Nb2Zr3Al (R32)

This crystal was derived from Hf2Zr3Al (R32; itself made from HfZr by substitution) by replacing Hf by Nb.

We optimised the atoms and lattice with plane-wave PBEsol in VASP, keeping the symmetry. For comparison we relaxed it with the machine-learned potential PET-OMat-S.

Computing times, on virtual CPUs of a shared server
Method | k-points | One run
PBEsol (VASP) | 8×8×8 | 2.6 min on 1 CPU
PET-OMat-S | n/a | under 1 s on 1 CPU
One run is the wall time to compute the 6-atom cell from scratch, at fixed geometry with those k-points, plus any analysis of its bands, orbitals and charges, which differs between methods.

A machine-learned potential finds that this structure, once disturbed, distorts and gains at least 21 meV per atom. The density of states is a broadened average over interpolated bands, and can be 20% or more from the value at the Fermi level itself.

Property | PBEsol | PET-OMat-S
Formation energy (eV/atom) | 0.031 | 0.032
Volume per atom (Å³) | 19.51 | 20.38
Density of states at E_F (states/eV per atom) | 1.16 | n/a

It has no band gap in PBEsol, and the states at the Fermi level are mainly Zr d and Nb d.

At 0 K, PET-OMat-S finds it unstable against strain. In PBEsol it is unstable against its elements.

data_Nb2Zr3Al
_symmetry_space_group_name_H-M 'R32'
_symmetry_Int_Tables_number 155
_cell_length_a 5.214
_cell_length_b 5.214
_cell_length_c 14.915
_cell_angle_alpha 90
_cell_angle_beta 90
_cell_angle_gamma 120
loop_
_atom_site_label
_atom_site_fract_x
_atom_site_fract_y
_atom_site_fract_z
Al1 0 0 0
Zr1 0 0.3399 0.5
Nb1 0 0 0.3349